Relaxed structures: TaS2

Biaxial strain was applied to a sheet of TaS2 in its plane. Positive strain is tensile. Only the atoms relaxed in the strained cells.

A sheet of TaS2, -1% biaxial strain in its plane, relaxed in PBE (VASP):
3
Lattice="3.3456 0 0 -1.6728 2.8973 0 0 0 16.0901" pbc="T T F"
S 0 1.932 6.499
Ta 0 0 8.045
S 1.673 0.966 9.592

A sheet of TaS2, -1% biaxial strain in its plane, relaxed in MS2 (GPAW):
3
Lattice="3.3227 0 0 -1.6613 2.8775 0 0 0 16.0901" pbc="T T F"
S 0 1.918 6.501
Ta 0 0 8.045
S 1.661 0.959 9.589

A sheet of TaS2, +1% biaxial strain in its plane, relaxed in MS2 (GPAW):
3
Lattice="3.3898 0 0 -1.6949 2.9356 0 0 0 16.0901" pbc="T T F"
S 0 1.957 6.53
Ta 0 0 8.045
S 1.695 0.979 9.56

A sheet of TaS2, +2% biaxial strain in its plane, relaxed in PBEsol (Quantum ESPRESSO):
3
Lattice="3.3946 0 0 -1.6973 2.9398 0 0 0 16.0901" pbc="T T F"
S 0 1.96 6.543
Ta 0 0 8.045
S 1.697 0.98 9.548

A sheet of TaS2, +2% biaxial strain in its plane, relaxed in MS2 (GPAW):
3
Lattice="3.4233 0 0 -1.7117 2.9647 0 0 0 16.0901" pbc="T T F"
S 0 1.976 6.545
Ta 0 0 8.045
S 1.712 0.988 9.545
